Trigonal Cu2SnBi from first principles

This crystal was modelled from Cu2SnBi (P-3m1; itself made from SnCu by substitution) by rearranging the Sn and Bi atoms into a pattern of space group P3m1.

Structure relaxed by r2SCAN in the program VASP. Relaxed separately: PBEsol (VASP) and the machine-learned potential PET-OMat-S.

Computing times, on virtual CPUs of a shared Intel Xeon server
Method | k-points | One run
r2SCAN (VASP) | 8×8×2 | not given
r2SCAN (GPAW) | 8×8×2 | 22 min on 8 CPUs
PBEsol (VASP) | 8×8×2 | not given
PET-OMat-S | n/a | under 1 s on 1 CPU
One run is the wall time to compute the 16-atom cell from scratch, at fixed geometry with those k-points, plus any analysis of its bands, orbitals and charges, which differs between methods.

The density of states is a broadened average over interpolated bands, and can be 20% or more from the value at the Fermi level itself. The k-mesh alone can make changes of about 3% in the density of states, so its trend here is hardly resolved.

Property | r2SCAN | PBEsol | PET-OMat-S
Formation energy (eV/atom) | 0.085 | 0.022 | 0.065
Volume per atom (Å³) | 20.02 | 19.61 | 20.59
Bulk modulus (GPa) | n/a | n/a | 68
Density of states within 0.4 eV of E_F (states/eV per atom) | 0.36 | 0.37 | n/a

It has no band gap in r2SCAN.

At 0 K, PET-OMat-S finds no imaginary vibration in a supercell of 64 atoms. In r2SCAN it is unstable against its elements.

Trigonal, P3m1 (No. 156), with a = 4.250 Å, c = 20.483 Å
Cu 1a (0, 0, 0.0051), 1a (0, 0, 0.4968), 1a (0, 0, 0.1264), 1a (0, 0, 0.6177), 1a (0, 0, 0.2549), 1a (0, 0, 0.7470), 1a (0, 0, 0.3760), 1a (0, 0, 0.8760)
Sn 1b (1/3, 2/3, 0.0658), 1b (1/3, 2/3, 0.5553), 1c (2/3, 1/3, 0.4362), 1b (1/3, 2/3, 0.3178)
Bi 1c (2/3, 1/3, 0.9415), 1c (2/3, 1/3, 0.1908), 1c (2/3, 1/3, 0.6817), 1b (1/3, 2/3, 0.8112)